Relaxed structures: Ge2SSe2Te

In Ge2SSe2Te, every Ge atom was replaced by Sn or Hf. Each began in the structure of Ge2SSe2Te, and the atoms and the lattice relaxed within its symmetry.

Ge2SSe2Te (P3m1), relaxed in SCAN+rVV10 (VASP):
{"group": "P3m1", "cell": {"a": 3.557, "c": 12.678}, "sites": [["Ge", "1b", "1/3", "2/3", 0.027], ["Ge", "1b", "1/3", "2/3", 0.4842], ["S", "1a", 0, 0, 0.3767], ["Se", "1c", "2/3", "1/3", 0.1429], ["Se", "1c", "2/3", "1/3", 0.6036], ["Te", "1a", 0, 0, 0.8657]]}

Ge2SSe2Te (P3m1), relaxed in rev-vdW-DF2 (CP2K):
{"group": "P3m1", "cell": {"a": 3.619, "c": 12.579}, "sites": [["Ge", "1b", "1/3", "2/3", 0.0349], ["Ge", "1b", "1/3", "2/3", 0.4829], ["S", "1a", 0, 0, 0.3717], ["Se", "1c", "2/3", "1/3", 0.1525], ["Se", "1c", "2/3", "1/3", 0.6061], ["Te", "1a", 0, 0, 0.8519]]}

Sn2SSe2Te (P3m1), relaxed in r2SCAN+rVV10 (our DFT code):
{"group": "P3m1", "cell": {"a": 3.847, "c": 12.624}, "sites": [["S", "1a", 0, 0, 0.3745], ["Se", "1c", "2/3", "1/3", 0.1416], ["Se", "1c", "2/3", "1/3", 0.6106], ["Sn", "1b", "1/3", "2/3", 0.0172], ["Sn", "1b", "1/3", "2/3", 0.4864], ["Te", "1a", 0, 0, 0.8697]]}

Sn2SSe2Te (P3m1), relaxed in rVV10 (our DFT code):
{"group": "P3m1", "cell": {"a": 3.937, "c": 12.346}, "sites": [["S", "1a", 0, 0, 0.3674], ["Se", "1c", "2/3", "1/3", 0.15], ["Se", "1c", "2/3", "1/3", 0.6156], ["Sn", "1b", "1/3", "2/3", 0.02], ["Sn", "1b", "1/3", "2/3", 0.4848], ["Te", "1a", 0, 0, 0.8622]]}

Sn2SSe2Te (P3m1), relaxed in LDA (GPAW):
{"group": "P3m1", "cell": {"a": 3.793, "c": 11.943}, "sites": [["S", "1a", 0, 0, 0.3655], ["Se", "1c", "2/3", "1/3", 0.1518], ["Se", "1c", "2/3", "1/3", 0.6177], ["Sn", "1b", "1/3", "2/3", 0.0199], ["Sn", "1b", "1/3", "2/3", 0.4851], ["Te", "1a", 0, 0, 0.86]]}

Sn2SSe2Te (P3m1), relaxed in SCAN+rVV10 (VASP):
{"group": "P3m1", "cell": {"a": 3.844, "c": 12.658}, "sites": [["S", "1a", 0, 0, 0.3755], ["Se", "1c", "2/3", "1/3", 0.141], ["Se", "1c", "2/3", "1/3", 0.6114], ["Sn", "1b", "1/3", "2/3", 0.0165], ["Sn", "1b", "1/3", "2/3", 0.4872], ["Te", "1a", 0, 0, 0.8683]]}

Sn2SSe2Te (P3m1), relaxed in rev-vdW-DF2 (CP2K):
{"group": "P3m1", "cell": {"a": 3.952, "c": 12.159}, "sites": [["S", "1a", 0, 0, 0.3638], ["Se", "1c", "2/3", "1/3", 0.1527], ["Se", "1c", "2/3", "1/3", 0.6154], ["Sn", "1b", "1/3", "2/3", 0.021], ["Sn", "1b", "1/3", "2/3", 0.4831], ["Te", "1a", 0, 0, 0.864]]}

Hf2SSe2Te (P3m1), relaxed in LDA (GPAW):
{"group": "P3m1", "cell": {"a": 3.662, "c": 12.195}, "sites": [["Hf", "1b", "1/3", "2/3", 0.017], ["Hf", "1b", "1/3", "2/3", 0.487], ["S", "1a", 0, 0, 0.3744], ["Se", "1c", "2/3", "1/3", 0.1422], ["Se", "1c", "2/3", "1/3", 0.6182], ["Te", "1a", 0, 0, 0.8613]]}

Hf2SSe2Te (P3m1), relaxed in SCAN+rVV10 (VASP):
{"group": "P3m1", "cell": {"a": 3.747, "c": 12.626}, "sites": [["Hf", "1b", "1/3", "2/3", 0.0184], ["Hf", "1b", "1/3", "2/3", 0.4855], ["S", "1a", 0, 0, 0.3791], ["Se", "1c", "2/3", "1/3", 0.1369], ["Se", "1c", "2/3", "1/3", 0.6102], ["Te", "1a", 0, 0, 0.8699]]}

Hf2SSe2Te (P3m1), held on the lattice of Ge2SSe2Te, relaxed in r2SCAN+rVV10 (our DFT code):
{"group": "P3m1", "cell": {"a": 3.574, "c": 12.614}, "sites": [["Hf", "1b", "1/3", "2/3", 0.0179], ["Hf", "1b", "1/3", "2/3", 0.4862], ["S", "1a", 0, 0, 0.3721], ["Se", "1c", "2/3", "1/3", 0.1438], ["Se", "1c", "2/3", "1/3", 0.617], ["Te", "1a", 0, 0, 0.8629]]}

Hf2SSe2Te (P3m1), held on the lattice of Ge2SSe2Te, relaxed in rVV10 (our DFT code):
{"group": "P3m1", "cell": {"a": 3.632, "c": 12.744}, "sites": [["Hf", "1b", "1/3", "2/3", 0.0184], ["Hf", "1b", "1/3", "2/3", 0.4854], ["S", "1a", 0, 0, 0.3719], ["Se", "1c", "2/3", "1/3", 0.1449], ["Se", "1c", "2/3", "1/3", 0.6171], ["Te", "1a", 0, 0, 0.8623]]}

Hf2SSe2Te (P3m1), held on the lattice of Ge2SSe2Te, relaxed in LDA (GPAW):
{"group": "P3m1", "cell": {"a": 3.516, "c": 12.024}, "sites": [["Hf", "1b", "1/3", "2/3", 0.0176], ["Hf", "1b", "1/3", "2/3", 0.4867], ["S", "1a", 0, 0, 0.3667], ["Se", "1c", "2/3", "1/3", 0.1501], ["Se", "1c", "2/3", "1/3", 0.6242], ["Te", "1a", 0, 0, 0.8546]]}

Hf2SSe2Te (P3m1), held on the lattice of Ge2SSe2Te, relaxed in SCAN+rVV10 (VASP):
{"group": "P3m1", "cell": {"a": 3.544, "c": 12.8}, "sites": [["Hf", "1b", "1/3", "2/3", 0.019], ["Hf", "1b", "1/3", "2/3", 0.4855], ["S", "1a", 0, 0, 0.373], ["Se", "1c", "2/3", "1/3", 0.1431], ["Se", "1c", "2/3", "1/3", 0.6148], ["Te", "1a", 0, 0, 0.8647]]}

Hf2SSe2Te (P3m1), held on the lattice of Ge2SSe2Te, relaxed in rev-vdW-DF2 (CP2K):
{"group": "P3m1", "cell": {"a": 3.619, "c": 12.579}, "sites": [["Hf", "1b", "1/3", "2/3", 0.019], ["Hf", "1b", "1/3", "2/3", 0.4848], ["S", "1a", 0, 0, 0.3713], ["Se", "1c", "2/3", "1/3", 0.1456], ["Se", "1c", "2/3", "1/3", 0.6165], ["Te", "1a", 0, 0, 0.863]]}
